Computed properties of NbW3AlN5 (P3m1)

NbW3AlN5 was built from NbW3CrN5 (P3m1; itself made from WN by substitution) by replacing Cr by Al.

We optimised the atoms and lattice with plane-wave PBE in GPAW, keeping the symmetry. For comparison we relaxed it with the machine-learned potential MACE-MPA-0.

Computing times, on virtual CPUs of a shared server
Method | k-points | One run
PBE (GPAW) | 12×12×2 | 2 min on 6 CPUs
r2SCAN (VASP) | 12×12×2 | not given
MACE-MPA-0 | n/a | under 1 s on 1 CPU
One run is the wall time to compute the 10-atom cell from scratch, at fixed geometry with those k-points, plus any analysis of its bands, orbitals and charges, which differs between methods.

A machine-learned potential finds that this structure, once disturbed, distorts and gains at least 80 meV per atom. The density of states is a broadened average over interpolated bands, and can be 20% or more from the value at the Fermi level itself.

The crystal is trigonal (P3m1). Its primitive cell in fractional coordinates:
a, b, c = 2.88, 2.88, 14.212 Å; α, β, γ = 90°, 90°, 120°
N 0.6667 0.3333 0.0008
N 0.6667 0.3333 0.1995
N 0.6667 0.3333 0.4036
N 0.6667 0.3333 0.6036
N 0.6667 0.3333 0.7913
Al 0 0 0.7026
Nb 0 0 0.8951
W 0 0 0.0987
W 0 0 0.3014
W 0 0 0.5034

At 0 K, MACE-MPA-0 finds it unstable against strain.

Property | Method and value
Formation energy (eV/atom) | PBE gives −0.400, MACE-MPA-0 gives −0.508
Volume per atom (Å³) | PBE gives 10.21, MACE-MPA-0 gives 9.91
Density of states at E_F (states/eV per atom) | PBE gives 0.40

It has no band gap in PBE, and the states at the Fermi level are mainly W d.